Relaxed structures: Y2NiZn

The outermost plane of Y on both faces of a (110) film of Y2NiZn was replaced by Sc, Cu or Lu. The film has 16 atoms in its cell. They relaxed, at the in-plane lattice that an earlier step gave it.

A (110) film of Y2NiZn, about 10 Å thick, relaxed in PBEsol:
16
Lattice="6.8917 0 0 0 4.833 0 0 0 20.2495" pbc="T T F"
Y 1.639 2.416 6.435
Y 5.253 2.416 6.435
Zn 3.446 0 6.646
Ni 0 0 6.872
Ni 0 2.416 8.599
Zn 3.446 2.416 8.773
Y 1.621 0 8.967
Y 5.271 0 8.967
Y 1.621 2.416 11.282
Y 5.271 2.416 11.282
Zn 3.446 0 11.476
Ni 0 0 11.65
Ni 0 2.416 13.378
Zn 3.446 2.416 13.604
Y 1.639 0 13.815
Y 5.253 0 13.815

A (110) film of Y2NiZn, about 10 Å thick, with Sc for the outermost Y, relaxed in PBEsol:
16
Lattice="6.8917 0 0 0 4.833 0 0 0 20.3809" pbc="T T F"
Zn 3.446 0 6.73
Sc 1.581 2.416 6.688
Sc 5.31 2.416 6.688
Ni 0 0 6.957
Ni 0 2.416 8.608
Zn 3.446 2.416 8.79
Y 1.621 0 9.027
Y 5.27 0 9.027
Y 1.621 2.416 11.354
Y 5.27 2.416 11.354
Zn 3.446 0 11.591
Ni 0 0 11.772
Ni 0 2.416 13.424
Sc 1.581 0 13.693
Sc 5.31 0 13.693
Zn 3.446 2.416 13.651

A (110) film of Y2NiZn, about 10 Å thick, with Cu for the outermost Y, relaxed in PBEsol:
16
Lattice="6.8917 0 0 0 4.833 0 0 0 20.3809" pbc="T T F"
Zn 3.446 0 6.687
Ni 0 0 6.926
Cu 1.174 2.416 7.199
Cu 5.718 2.416 7.199
Zn 3.446 2.416 8.077
Y 1.634 0 8.904
Y 5.258 0 8.904
Ni 0 2.416 9.365
Ni 0 0 11.016
Y 1.634 2.416 11.477
Y 5.258 2.416 11.477
Zn 3.446 0 12.304
Cu 1.174 0 13.182
Cu 5.718 0 13.182
Ni 0 2.416 13.455
Zn 3.446 2.416 13.694

A (110) film of Y2NiZn, about 10 Å thick, with Lu for the outermost Y, relaxed in PBEsol:
16
Lattice="6.8917 0 0 0 4.833 0 0 0 20.3809" pbc="T T F"
Lu 1.623 2.416 6.584
Lu 5.268 2.416 6.584
Zn 3.446 0 6.7
Ni 0 0 6.928
Ni 0 2.416 8.678
Zn 3.446 2.416 8.849
Y 1.622 0 9.021
Y 5.27 0 9.021
Y 1.622 2.416 11.36
Y 5.27 2.416 11.36
Zn 3.446 0 11.532
Ni 0 0 11.703
Ni 0 2.416 13.453
Zn 3.446 2.416 13.681
Lu 1.623 0 13.797
Lu 5.268 0 13.797
